Relaxed structures: NiPtAl2

A uniaxial stress strained NiPtAl2 along [001]. Positive strain is tensile. The atoms and the rest of the lattice relaxed, so that the only stress is the imposed one.

NiPtAl2 (P4/mmm), relaxed in GAM (VASP):
{"group": "P4/mmm", "cell": {"a": 4.17, "c": 3.107}, "sites": [["Al", "2e", 0, 0.5, 0.5], ["Ni", "1a", 0, 0, 0], ["Pt", "1c", 0.5, 0.5, 0]]}

NiPtAl2 (P4/mmm), relaxed in rVV10 (our DFT code):
{"group": "P4/mmm", "cell": {"a": 4.116, "c": 3.243}, "sites": [["Al", "2e", 0, 0.5, 0.5], ["Ni", "1a", 0, 0, 0], ["Pt", "1c", 0.5, 0.5, 0]]}

NiPtAl2 (P4/mmm), relaxed in r2SCAN+rVV10 (our DFT code):
{"group": "P4/mmm", "cell": {"a": 4.042, "c": 3.208}, "sites": [["Al", "2e", 0, 0.5, 0.5], ["Ni", "1a", 0, 0, 0], ["Pt", "1c", 0.5, 0.5, 0]]}

NiPtAl2 (P4/mmm), -1.6% uniaxial strain along [001], relaxed in r2SCAN (our DFT code):
{"group": "P4/mmm", "cell": {"a": 4.087, "c": 3.156}, "sites": [["Al", "2e", 0, 0.5, 0.5], ["Ni", "1a", 0, 0, 0], ["Pt", "1c", 0.5, 0.5, 0]]}

NiPtAl2 (P4/mmm), -1.6% uniaxial strain along [001], relaxed in PBEsol (VASP):
{"group": "P4/mmm", "cell": {"a": 4.086, "c": 3.146}, "sites": [["Al", "2e", 0, 0.5, 0.5], ["Ni", "1a", 0, 0, 0], ["Pt", "1c", 0.5, 0.5, 0]]}

NiPtAl2 (P4/mmm), -1.6% uniaxial strain along [001], relaxed in GAM (VASP):
{"group": "P4/mmm", "cell": {"a": 4.199, "c": 3.057}, "sites": [["Al", "2e", 0, 0.5, 0.5], ["Ni", "1a", 0, 0, 0], ["Pt", "1c", 0.5, 0.5, 0]]}

NiPtAl2 (P4/mmm), -1.6% uniaxial strain along [001], relaxed in rVV10 (our DFT code):
{"group": "P4/mmm", "cell": {"a": 4.147, "c": 3.192}, "sites": [["Al", "2e", 0, 0.5, 0.5], ["Ni", "1a", 0, 0, 0], ["Pt", "1c", 0.5, 0.5, 0]]}

NiPtAl2 (P4/mmm), -1.6% uniaxial strain along [001], relaxed in r2SCAN+rVV10 (our DFT code):
{"group": "P4/mmm", "cell": {"a": 4.073, "c": 3.157}, "sites": [["Al", "2e", 0, 0.5, 0.5], ["Ni", "1a", 0, 0, 0], ["Pt", "1c", 0.5, 0.5, 0]]}

NiPtAl2 (P4/mmm), -1.6% uniaxial strain along [001], relaxed in HSE06 (our DFT code):
{"group": "P4/mmm", "cell": {"a": 4.074, "c": 3.184}, "sites": [["Al", "2e", 0, 0.5, 0.5], ["Ni", "1a", 0, 0, 0], ["Pt", "1c", 0.5, 0.5, 0]]}

NiPtAl2 (P4/mmm), -0.8% uniaxial strain along [001], relaxed in r2SCAN (our DFT code):
{"group": "P4/mmm", "cell": {"a": 4.071, "c": 3.181}, "sites": [["Al", "2e", 0, 0.5, 0.5], ["Ni", "1a", 0, 0, 0], ["Pt", "1c", 0.5, 0.5, 0]]}

NiPtAl2 (P4/mmm), -0.8% uniaxial strain along [001], relaxed in PBEsol (VASP):
{"group": "P4/mmm", "cell": {"a": 4.07, "c": 3.172}, "sites": [["Al", "2e", 0, 0.5, 0.5], ["Ni", "1a", 0, 0, 0], ["Pt", "1c", 0.5, 0.5, 0]]}

NiPtAl2 (P4/mmm), -0.8% uniaxial strain along [001], relaxed in GAM (VASP):
{"group": "P4/mmm", "cell": {"a": 4.185, "c": 3.082}, "sites": [["Al", "2e", 0, 0.5, 0.5], ["Ni", "1a", 0, 0, 0], ["Pt", "1c", 0.5, 0.5, 0]]}

NiPtAl2 (P4/mmm), -0.8% uniaxial strain along [001], relaxed in rVV10 (our DFT code):
{"group": "P4/mmm", "cell": {"a": 4.131, "c": 3.217}, "sites": [["Al", "2e", 0, 0.5, 0.5], ["Ni", "1a", 0, 0, 0], ["Pt", "1c", 0.5, 0.5, 0]]}

NiPtAl2 (P4/mmm), -0.8% uniaxial strain along [001], relaxed in r2SCAN+rVV10 (our DFT code):
{"group": "P4/mmm", "cell": {"a": 4.056, "c": 3.183}, "sites": [["Al", "2e", 0, 0.5, 0.5], ["Ni", "1a", 0, 0, 0], ["Pt", "1c", 0.5, 0.5, 0]]}

NiPtAl2 (P4/mmm), -0.8% uniaxial strain along [001], relaxed in HSE06 (our DFT code):
{"group": "P4/mmm", "cell": {"a": 4.056, "c": 3.21}, "sites": [["Al", "2e", 0, 0.5, 0.5], ["Ni", "1a", 0, 0, 0], ["Pt", "1c", 0.5, 0.5, 0]]}

NiPtAl2 (P4/mmm), +0.8% uniaxial strain along [001], relaxed in r2SCAN (our DFT code):
{"group": "P4/mmm", "cell": {"a": 4.043, "c": 3.233}, "sites": [["Al", "2e", 0, 0.5, 0.5], ["Ni", "1a", 0, 0, 0], ["Pt", "1c", 0.5, 0.5, 0]]}

NiPtAl2 (P4/mmm), +0.8% uniaxial strain along [001], relaxed in PBEsol (VASP):
{"group": "P4/mmm", "cell": {"a": 4.042, "c": 3.223}, "sites": [["Al", "2e", 0, 0.5, 0.5], ["Ni", "1a", 0, 0, 0], ["Pt", "1c", 0.5, 0.5, 0]]}

NiPtAl2 (P4/mmm), +0.8% uniaxial strain along [001], relaxed in GAM (VASP):
{"group": "P4/mmm", "cell": {"a": 4.155, "c": 3.132}, "sites": [["Al", "2e", 0, 0.5, 0.5], ["Ni", "1a", 0, 0, 0], ["Pt", "1c", 0.5, 0.5, 0]]}

NiPtAl2 (P4/mmm), +0.8% uniaxial strain along [001], relaxed in rVV10 (our DFT code):
{"group": "P4/mmm", "cell": {"a": 4.102, "c": 3.269}, "sites": [["Al", "2e", 0, 0.5, 0.5], ["Ni", "1a", 0, 0, 0], ["Pt", "1c", 0.5, 0.5, 0]]}

NiPtAl2 (P4/mmm), +0.8% uniaxial strain along [001], relaxed in r2SCAN+rVV10 (our DFT code):
{"group": "P4/mmm", "cell": {"a": 4.028, "c": 3.234}, "sites": [["Al", "2e", 0, 0.5, 0.5], ["Ni", "1a", 0, 0, 0], ["Pt", "1c", 0.5, 0.5, 0]]}

NiPtAl2 (P4/mmm), +0.8% uniaxial strain along [001], relaxed in HSE06 (our DFT code):
{"group": "P4/mmm", "cell": {"a": 4.028, "c": 3.262}, "sites": [["Al", "2e", 0, 0.5, 0.5], ["Ni", "1a", 0, 0, 0], ["Pt", "1c", 0.5, 0.5, 0]]}

NiPtAl2 (P4/mmm), +1.6% uniaxial strain along [001], relaxed in r2SCAN (our DFT code):
{"group": "P4/mmm", "cell": {"a": 4.029, "c": 3.258}, "sites": [["Al", "2e", 0, 0.5, 0.5], ["Ni", "1a", 0, 0, 0], ["Pt", "1c", 0.5, 0.5, 0]]}

NiPtAl2 (P4/mmm), +1.6% uniaxial strain along [001], relaxed in PBEsol (VASP):
{"group": "P4/mmm", "cell": {"a": 4.028, "c": 3.249}, "sites": [["Al", "2e", 0, 0.5, 0.5], ["Ni", "1a", 0, 0, 0], ["Pt", "1c", 0.5, 0.5, 0]]}

NiPtAl2 (P4/mmm), +1.6% uniaxial strain along [001], relaxed in GAM (VASP):
{"group": "P4/mmm", "cell": {"a": 4.141, "c": 3.156}, "sites": [["Al", "2e", 0, 0.5, 0.5], ["Ni", "1a", 0, 0, 0], ["Pt", "1c", 0.5, 0.5, 0]]}

NiPtAl2 (P4/mmm), +1.6% uniaxial strain along [001], relaxed in rVV10 (our DFT code):
{"group": "P4/mmm", "cell": {"a": 4.088, "c": 3.295}, "sites": [["Al", "2e", 0, 0.5, 0.5], ["Ni", "1a", 0, 0, 0], ["Pt", "1c", 0.5, 0.5, 0]]}

NiPtAl2 (P4/mmm), +1.6% uniaxial strain along [001], relaxed in r2SCAN+rVV10 (our DFT code):
{"group": "P4/mmm", "cell": {"a": 4.014, "c": 3.26}, "sites": [["Al", "2e", 0, 0.5, 0.5], ["Ni", "1a", 0, 0, 0], ["Pt", "1c", 0.5, 0.5, 0]]}

NiPtAl2 (P4/mmm), +1.6% uniaxial strain along [001], relaxed in HSE06 (our DFT code):
{"group": "P4/mmm", "cell": {"a": 4.014, "c": 3.288}, "sites": [["Al", "2e", 0, 0.5, 0.5], ["Ni", "1a", 0, 0, 0], ["Pt", "1c", 0.5, 0.5, 0]]}

NiPtAl2 (P4/mmm), +1.6% uniaxial strain along [001], other dimensions held, relaxed in r2SCAN (our DFT code):
{"group": "P4/mmm", "cell": {"a": 4.057, "c": 3.258}, "sites": [["Al", "2e", 0, 0.5, 0.5], ["Ni", "1a", 0, 0, 0], ["Pt", "1c", 0.5, 0.5, 0]]}

NiPtAl2 (P4/mmm), +1.6% uniaxial strain along [001], other dimensions held, relaxed in PBEsol (VASP):
{"group": "P4/mmm", "cell": {"a": 4.055, "c": 3.249}, "sites": [["Al", "2e", 0, 0.5, 0.5], ["Ni", "1a", 0, 0, 0], ["Pt", "1c", 0.5, 0.5, 0]]}

NiPtAl2 (P4/mmm), +1.6% uniaxial strain along [001], other dimensions held, relaxed in GAM (VASP):
{"group": "P4/mmm", "cell": {"a": 4.17, "c": 3.156}, "sites": [["Al", "2e", 0, 0.5, 0.5], ["Ni", "1a", 0, 0, 0], ["Pt", "1c", 0.5, 0.5, 0]]}

NiPtAl2 (P4/mmm), +1.6% uniaxial strain along [001], other dimensions held, relaxed in rVV10 (our DFT code):
{"group": "P4/mmm", "cell": {"a": 4.116, "c": 3.295}, "sites": [["Al", "2e", 0, 0.5, 0.5], ["Ni", "1a", 0, 0, 0], ["Pt", "1c", 0.5, 0.5, 0]]}

NiPtAl2 (P4/mmm), +1.6% uniaxial strain along [001], other dimensions held, relaxed in r2SCAN+rVV10 (our DFT code):
{"group": "P4/mmm", "cell": {"a": 4.041, "c": 3.26}, "sites": [["Al", "2e", 0, 0.5, 0.5], ["Ni", "1a", 0, 0, 0], ["Pt", "1c", 0.5, 0.5, 0]]}

NiPtAl2 (P4/mmm), +1.6% uniaxial strain along [001], other dimensions held, relaxed in HSE06 (our DFT code):
{"group": "P4/mmm", "cell": {"a": 4.041, "c": 3.288}, "sites": [["Al", "2e", 0, 0.5, 0.5], ["Ni", "1a", 0, 0, 0], ["Pt", "1c", 0.5, 0.5, 0]]}
